Ir2Ni5Ga (Fmmm)

The starting structure is a calculated one from the Alexandria database (agm005877065).

Structure relaxed by PBEsol in a DFT program. Also run on that structure: the hybrid HSE06 and the hybrid HSE12s. Relaxed separately: the machine-learned potential SevenNet-l3i5.

Computing times, on virtual CPUs of a shared AMD EPYC server
Method | k-points | One run
PBEsol | 11×11×11 | 2 min on 1 CPU
r2SCAN | 11×11×11 | 96 s on 1 CPU
HSE06 | 10×10×10 | 68 s on 16 CPUs
HSE12s | 10×10×10 | 1.9 min on 16 CPUs
SevenNet-l3i5 | n/a | under 1 s on 1 CPU
One run is the wall time to compute the 8-atom cell from scratch, at fixed geometry with those k-points, plus any analysis of its bands, orbitals and charges, which differs between methods.

The properties listed below are for a state with no moment on Ni. HSE06 tends to make a metal's bands too wide and its moments too large, so a GGA is often nearer to measurement. HSE12s tends to make a metal's bands too wide and its moments too large, so a GGA is often nearer to measurement. HSE12s is a refit of the screened hybrid HSE06, with more exact exchange of half the range. The density of states is a broadened average over interpolated bands, and can be 20% or more from the value at the Fermi level itself.

Orthorhombic, Fmmm (No. 69), with a = 5.148 Å, b = 7.130 Å, c = 10.234 Å
Ni 4a (0, 0, 0), 16j (1/4, 1/4, 0.1240)
Ga 4b (0, 0, 1/2)
Ir 8i (0, 0, 0.2439)

Formation energy (eV/atom): PBEsol gives −0.108, SevenNet-l3i5 gives −0.103
Volume per atom (Å³): PBEsol gives 11.74, SevenNet-l3i5 gives 12.14
Bulk modulus (GPa): PBEsol gives 249, SevenNet-l3i5 gives 226
Density of states at E_F (states/eV per atom): PBEsol gives 1.39, HSE06 gives 0.74, HSE12s gives 0.71
Shear modulus (GPa): PBEsol gives 97, SevenNet-l3i5 gives 71
Debye temperature from elasticity (K): PBEsol gives 398, SevenNet-l3i5 gives 344
Highest phonon at Γ (cm⁻¹): PBEsol gives 264, SevenNet-l3i5 gives 251

It has no band gap in PBEsol, and the states at the Fermi level are mainly Ni d and Ir d. It has none in HSE06 or HSE12s either.

At 0 K, PBEsol finds no imaginary vibration at the zone centre.